MnFe2CoPd8 (Pmm2)

MnFe2CoPd8 was derived from MnFe2CoNi8 (Pmm2; itself made from Ni3Fe by substitution) by replacing Ni by Pd.

The geometry is from PBE (VASP, 500 eV cutoff) under symmetry constraints. Values from the machine-learned potential MACE-MPA-0 follow a separate relaxation.

Computing times, on virtual CPUs of a shared server
Method | k-points | One run
PBE (VASP) | 8×8×3 | 3.4 min on 12 CPUs
MACE-MPA-0 | n/a | under 1 s on 1 CPU
One run is the wall time to compute the 12-atom cell from scratch, at fixed geometry with those k-points, plus any analysis of its bands, orbitals and charges, which differs between methods.

The density of states is a broadened average over interpolated bands, and can be 20% or more from the value at the Fermi level itself. The formation energy's elemental references include antiferromagnetic fcc Mn. The spins were started parallel, and another order may lie lower.

The crystal is orthorhombic (Pmm2). Its primitive cell in extended XYZ format, in Å:
12
Lattice="0 3.8699 0 3.8547 0 0 0 0 -11.6289" pbc="T T T"
Mn 0 0 -3.826
Fe 0 0 -0.098
Fe 0 0 -7.757
Co 0 1.935 -1.846
Pd 1.927 0 -9.732
Pd 0 1.935 -9.724
Pd 1.927 1.935 -0.054
Pd 1.927 0 -5.809
Pd 0 1.935 -5.818
Pd 1.927 1.935 -7.773
Pd 1.927 0 -1.905
Pd 1.927 1.935 -3.802

Property | PBE | MACE-MPA-0
Formation energy (eV/atom) | −0.112 | −0.111
Spin moment per atom (μB) | 1.23 | n/a
Volume per atom (Å³) | 14.46 | 14.63
Bulk modulus (GPa) | n/a | 163
Density of states within 0.4 eV of E_F (states/eV per atom) | 0.81 | n/a

It has no band gap in PBE.

At 0 K, MACE-MPA-0 finds no imaginary vibration in a supercell of 48 atoms.